Relaxed structures: Na2ScCPO7

In Na2ScCPO7, one P atom in 4 was replaced by Ge or As. All runs used one cell of 48 atoms, in which the atoms and the lattice relaxed.

Na2ScCPO7 (P21/m), relaxed in PBE (Quantum ESPRESSO):
{"group": "P2_1/m", "cell": {"a": 5.386, "b": 6.741, "c": 9.154, "beta": 91.24}, "sites": [["C", "2e", 0.2655, 0.75, 0.082], ["Na", "4f", 0.2414, 0, 0.7832], ["O", "2e", 0.0456, 0.75, 0.1406], ["O", "2e", 0.167, 0.25, 0.5842], ["O", "2e", 0.3008, 0.75, 0.9468], ["O", "2e", 0.4283, 0.75, 0.5539], ["O", "2e", 0.4512, 0.75, 0.1797], ["O", "4f", 0.1949, 0.0618, 0.3451], ["P", "2e", 0.2813, 0.25, 0.4283], ["Sc", "2e", 0.2101, 0.75, 0.3624]]}

Ge substituting for P in Na2ScCPO7 (P21/m), 1 in 4, spin-polarized, relaxed in PBE (Quantum ESPRESSO):
48
Lattice="-5.3381 6.8023 0.0484 -5.3381 -6.8023 0.0484 5.2493 0 9.1564" pbc="T T T"
O -1.563 -1.766 0.527
O -6.901 -1.636 0.575
C -3.933 1.701 0.734
C -3.969 -5.102 0.818
O -5.166 -5.102 1.33
O -5.116 1.701 1.269
O -2.936 1.701 1.588
O -8.326 1.701 1.742
Na -1.34 -0.036 2.022
Na -6.678 -3.366 2.071
Na -6.666 0.017 2.137
Na -6.666 3.384 2.137
O 1.007 -0.426 3.129
O -4.331 -2.975 3.177
O -4.223 -0.426 3.181
O -4.223 3.827 3.181
Sc -4.307 -5.102 3.44
Sc -4.244 1.701 3.373
O -6.183 1.701 3.8
O -1.019 1.701 3.812
P -3.835 -1.72 3.936
P -3.835 5.121 3.936
O -2.27 -1.771 4.09
O -2.27 5.172 4.09
O -3.361 -5.102 5.2
O -3.174 1.701 5.162
O 0.875 -1.69 5.325
P -1.607 1.701 5.274
Ge -1.582 -5.102 5.371
O -4.463 -1.711 5.374
Sc -1.158 -1.688 5.865
Sc -1.158 5.089 5.865
O -1.134 0.429 6.005
O -1.134 2.972 6.005
O -1.091 -3.654 6.226
O -6.43 0.253 6.274
Na 1.315 0.044 7.057
Na 1.315 3.357 7.057
Na 1.159 -3.411 7.197
Na -4.179 0.01 7.245
O 2.867 -1.809 7.586
O -2.472 -1.592 7.634
O -0.284 -1.551 7.944
O -0.284 4.952 7.944
C -1.468 -1.589 8.479
C -1.468 4.99 8.479
O 1.509 1.701 8.641
O -3.844 1.701 8.777

As substituting for P in Na2ScCPO7 (P21/m), 1 in 4, relaxed in PBE (Quantum ESPRESSO):
48
Lattice="-5.4198 6.7965 0.0611 -5.4198 -6.7965 0.0611 5.3072 0 9.1208" pbc="T T T"
O -1.641 -1.722 0.505
O -7.061 -1.676 0.566
C -3.995 -5.097 0.8
C -3.978 1.699 0.764
O -5.192 -5.097 1.338
O -5.165 1.699 1.32
O -2.983 1.699 1.644
O -8.434 1.699 1.753
Na -6.753 -3.398 2.02
Na -6.742 0.021 2.038
Na -1.334 0 1.959
Na -6.742 3.377 2.038
O -4.408 -2.978 3.212
O -4.352 -0.426 3.225
O 1.012 -0.42 3.151
O -4.352 3.824 3.225
Sc -4.283 1.699 3.336
Sc -4.358 -5.097 3.363
O -6.33 1.699 3.795
O -0.974 1.699 3.786
P -3.943 -1.715 3.981
P -3.943 5.113 3.981
O -2.382 -1.75 4.158
O -2.382 5.148 4.158
O -3.157 1.699 5.086
O -3.321 -5.097 5.191
P -1.598 1.699 5.226
As -1.587 -5.097 5.333
O 0.823 -1.681 5.343
O -4.597 -1.718 5.404
Sc -1.207 -1.635 5.873
Sc -1.207 5.033 5.873
O -1.13 0.437 5.982
O -1.13 2.961 5.982
O -1.064 -3.711 6.185
O -6.483 0.313 6.246
Na 1.171 -3.363 7.234
Na 1.252 -0.002 7.153
Na 1.252 3.4 7.153
Na -4.249 -0.036 7.295
O 2.883 -1.759 7.502
O -2.537 -1.64 7.563
O -0.355 -1.604 7.905
O -0.355 5.002 7.905
C -1.548 -1.639 8.446
C -1.548 5.038 8.446
O 1.528 1.699 8.645
O -3.896 1.699 8.744
